Relaxed structures: NaBeSb

In NaBeSb, every Sb atom was replaced by P, As or Bi. Each began in the structure of NaBeSb, and the atoms and the lattice relaxed within its symmetry.

NaBeSb (P63/mmc), relaxed in r2SCAN (VASP):
{"group": "P6_3/mmc", "cell": {"a": 4.159, "c": 9.271}, "sites": [["Be", "2c", "1/3", "2/3", 0.25], ["Na", "2a", 0, 0, 0], ["Sb", "2d", "1/3", "2/3", 0.75]]}

NaBeSb (P63/mmc), relaxed in BEEF-vdW (VASP):
{"group": "P6_3/mmc", "cell": {"a": 4.183, "c": 9.342}, "sites": [["Be", "2c", "1/3", "2/3", 0.25], ["Na", "2a", 0, 0, 0], ["Sb", "2d", "1/3", "2/3", 0.75]]}

NaBeSb (P63/mmc), relaxed in LDA (Quantum ESPRESSO):
{"group": "P6_3/mmc", "cell": {"a": 4.091, "c": 8.956}, "sites": [["Be", "2c", "1/3", "2/3", 0.25], ["Na", "2a", 0, 0, 0], ["Sb", "2d", "1/3", "2/3", 0.75]]}

NaBeSb (P63/mmc), relaxed in MS2 (GPAW):
{"group": "P6_3/mmc", "cell": {"a": 4.141, "c": 9.224}, "sites": [["Be", "2c", "1/3", "2/3", 0.25], ["Na", "2a", 0, 0, 0], ["Sb", "2d", "1/3", "2/3", 0.75]]}

NaBeP (P63/mmc), relaxed in BEEF-vdW (VASP):
{"group": "P6_3/mmc", "cell": {"a": 3.684, "c": 8.792}, "sites": [["Be", "2c", "1/3", "2/3", 0.25], ["Na", "2a", 0, 0, 0], ["P", "2d", "1/3", "2/3", 0.75]]}

NaBeP (P63/mmc), relaxed in LDA (Quantum ESPRESSO):
{"group": "P6_3/mmc", "cell": {"a": 3.63, "c": 8.511}, "sites": [["Be", "2c", "1/3", "2/3", 0.25], ["Na", "2a", 0, 0, 0], ["P", "2d", "1/3", "2/3", 0.75]]}

NaBeP (P63/mmc), relaxed in MS2 (GPAW):
{"group": "P6_3/mmc", "cell": {"a": 3.674, "c": 8.697}, "sites": [["Be", "2c", "1/3", "2/3", 0.25], ["Na", "2a", 0, 0, 0], ["P", "2d", "1/3", "2/3", 0.75]]}

NaBeAs (P63/mmc), relaxed in BEEF-vdW (VASP):
{"group": "P6_3/mmc", "cell": {"a": 3.844, "c": 8.982}, "sites": [["As", "2d", "1/3", "2/3", 0.75], ["Be", "2c", "1/3", "2/3", 0.25], ["Na", "2a", 0, 0, 0]]}

NaBeAs (P63/mmc), relaxed in LDA (Quantum ESPRESSO):
{"group": "P6_3/mmc", "cell": {"a": 3.764, "c": 8.641}, "sites": [["As", "2d", "1/3", "2/3", 0.75], ["Be", "2c", "1/3", "2/3", 0.25], ["Na", "2a", 0, 0, 0]]}

NaBeAs (P63/mmc), relaxed in MS2 (GPAW):
{"group": "P6_3/mmc", "cell": {"a": 3.812, "c": 8.87}, "sites": [["As", "2d", "1/3", "2/3", 0.75], ["Be", "2c", "1/3", "2/3", 0.25], ["Na", "2a", 0, 0, 0]]}

NaBeAs (P63/mmc), relaxed in HSE06 (VASP):
{"group": "P6_3/mmc", "cell": {"a": 3.806, "c": 8.945}, "sites": [["As", "2d", "1/3", "2/3", 0.75], ["Be", "2c", "1/3", "2/3", 0.25], ["Na", "2a", 0, 0, 0]]}

NaBeBi (P63/mmc), relaxed in PBEsol (VASP) (doubtful: two programs disagree under PBEsol):
{"group": "P6_3/mmc", "cell": {"a": 4.248, "c": 9.309}, "sites": [["Be", "2c", "1/3", "2/3", 0.25], ["Bi", "2d", "1/3", "2/3", 0.75], ["Na", "2a", 0, 0, 0]]}

NaBeBi (P63/mmc), relaxed in BEEF-vdW (VASP):
{"group": "P6_3/mmc", "cell": {"a": 4.309, "c": 9.526}, "sites": [["Be", "2c", "1/3", "2/3", 0.25], ["Bi", "2d", "1/3", "2/3", 0.75], ["Na", "2a", 0, 0, 0]]}

NaBeBi (P63/mmc), relaxed in LDA (Quantum ESPRESSO):
{"group": "P6_3/mmc", "cell": {"a": 4.204, "c": 9.073}, "sites": [["Be", "2c", "1/3", "2/3", 0.25], ["Bi", "2d", "1/3", "2/3", 0.75], ["Na", "2a", 0, 0, 0]]}

NaBeBi (P63/mmc), relaxed in MS2 (GPAW):
{"group": "P6_3/mmc", "cell": {"a": 4.253, "c": 9.345}, "sites": [["Be", "2c", "1/3", "2/3", 0.25], ["Bi", "2d", "1/3", "2/3", 0.75], ["Na", "2a", 0, 0, 0]]}

NaBeBi (P63/mmc), relaxed in HSE06 (VASP):
{"group": "P6_3/mmc", "cell": {"a": 4.25, "c": 9.473}, "sites": [["Be", "2c", "1/3", "2/3", 0.25], ["Bi", "2d", "1/3", "2/3", 0.75], ["Na", "2a", 0, 0, 0]]}

NaBeAs (P63/mmc), held on the lattice of NaBeSb, relaxed in r2SCAN (VASP):
{"group": "P6_3/mmc", "cell": {"a": 4.158, "c": 9.267}, "sites": [["As", "2d", "1/3", "2/3", 0.75], ["Be", "2c", "1/3", "2/3", 0.25], ["Na", "2a", 0, 0, 0]]}

NaBeAs (P63/mmc), held on the lattice of NaBeSb, relaxed in PBEsol (VASP):
{"group": "P6_3/mmc", "cell": {"a": 4.141, "c": 9.181}, "sites": [["As", "2d", "1/3", "2/3", 0.75], ["Be", "2c", "1/3", "2/3", 0.25], ["Na", "2a", 0, 0, 0]]}

NaBeAs (P63/mmc), held on the lattice of NaBeSb, relaxed in BEEF-vdW (VASP):
{"group": "P6_3/mmc", "cell": {"a": 4.183, "c": 9.344}, "sites": [["As", "2d", "1/3", "2/3", 0.75], ["Be", "2c", "1/3", "2/3", 0.25], ["Na", "2a", 0, 0, 0]]}

NaBeAs (P63/mmc), held on the lattice of NaBeSb, relaxed in LDA (Quantum ESPRESSO):
{"group": "P6_3/mmc", "cell": {"a": 4.091, "c": 8.955}, "sites": [["As", "2d", "1/3", "2/3", 0.75], ["Be", "2c", "1/3", "2/3", 0.25], ["Na", "2a", 0, 0, 0]]}

NaBeAs (P63/mmc), held on the lattice of NaBeSb, relaxed in MS2 (GPAW):
{"group": "P6_3/mmc", "cell": {"a": 4.141, "c": 9.223}, "sites": [["As", "2d", "1/3", "2/3", 0.75], ["Be", "2c", "1/3", "2/3", 0.25], ["Na", "2a", 0, 0, 0]]}

NaBeAs (P63/mmc), held on the lattice of NaBeSb, relaxed in HSE06 (VASP):
{"group": "P6_3/mmc", "cell": {"a": 4.142, "c": 9.333}, "sites": [["As", "2d", "1/3", "2/3", 0.75], ["Be", "2c", "1/3", "2/3", 0.25], ["Na", "2a", 0, 0, 0]]}
